Crystal record: Ba2Ni2VF12 (P-1)

The starting structure is that of Ba2Cu2VF12 (P-1), with Cu replaced by Ni.

VASP relaxed the atoms and the lattice in PBE+U, with PBE PAW potentials (F, V_pv, Ni_pv, Ba_sv_GW), a 520 eV cutoff, Gaussian smearing of 0.05 eV, U = 3.25 eV on V d, U = 6.2 eV on Ni d and 5×4×4 k-points along the computed cell's own vectors. r2SCAN was run once at that geometry, with no U, from the same starting spins. The spins are collinear and spin–orbit coupling is left out, so no moment has an orbital part. An atom's moment is the part within a sphere round it, so the atoms' moments needn't add up to the cell's. In a test, such moments on V to Ni lay typically 0.2 to 0.4 μB from measured ordered moments. In a test, a search of spin orders like the one below ended with antiparallel spins for three in four known antiferromagnets, and with parallel ones for seven in eight ferromagnets.

Computing times, on virtual CPUs of a shared Intel Xeon server
Method | k-points | Work | Runs | Total CPU time
PBE+U (VASP) | 5×4×4 | 1 cell of 17 atoms, relaxed | 12 | 16 h
r2SCAN (VASP) | 5×4×4 | 1 cell of 17 atoms, fixed geometry | 1 | 2.5 h
A total includes any relaxation, mostly from another method's geometry, and further runs for band edges, spin states, other properties or references, whose cells and meshes can differ.

The PBE+U formation energy is against the pure elements, each relaxed by the same method but with no U on V or Ni. It includes the fitted corrections of Wang et al. (2021) that the Materials Project uses: −0.462 eV for each F, −1.700 eV for each V and −2.541 eV for each Ni. In a test on known compounds, such values lay typically 0.05 eV per atom from measured enthalpies, and over 0.18 in one case of ten. It doesn't show whether the crystal is stable against other compounds.

The crystal is triclinic (P-1). Its 17-atom cell in fractional coordinates:
a, b, c = 5.371, 7.148, 7.527 Å; α, β, γ = 63.61°, 68.56°, 73.31°
F 0.043 0.2413 0.9932
F 0.957 0.7587 0.0068
F 0.0887 0.3784 0.2566
F 0.9113 0.6216 0.7434
F 0.6274 0.4773 0.1465
F 0.3726 0.5227 0.8535
F 0.758 0.0345 0.4529
F 0.242 0.9655 0.5471
F 0.3116 0.3514 0.5371
F 0.6884 0.6486 0.4629
F 0.5365 0.0933 0.1245
F 0.4635 0.9067 0.8755
V 0 0.5 0
Ni 0.4434 0.2117 0.3358
Ni 0.5566 0.7883 0.6642
Ba 0.2418 0.7834 0.2873
Ba 0.7582 0.2166 0.7127

Spin moments in μB, in the same order of atoms:
PBE+U: 0.03 0.03 0.01 0.01 0.01 0.01 0.05 0.05 0.03 0.03 0.02 0.02 −0.98 1.83 1.83 0.00 0.00
r2SCAN: 0.03 0.03 0.02 0.02 0.01 0.01 0.08 0.08 0.04 0.04 0.04 0.04 −0.96 1.75 1.75 0.00 0.00

Net spin moment of the 17-atom cell: PBE+U gives 3.00 μB, r2SCAN gives 3.00 μB
Formation energy: PBE+U gives −3.233 eV/atom
Volume: PBE+U gives 14.01 Å³ per atom

In PBE+U the state given has antiparallel spins that don't cancel, and a gap at the computed k-points. Its spins started with sizes of 3 μB on V and 3 μB on Ni. The crystal was first relaxed from a start with parallel spins, and two other patterns of signs were then tried at that geometry. The lower lay 2 meV per atom of Ni or V below the first state, so it was relaxed in its turn and is the one given. The first had parallel spins, with a net moment of 5.00 μB for this cell. So small a difference leaves the true order open. The relaxation kept the symmetry of the atoms and their starting spins. Any distortions of under 0.02 Å were then averaged out.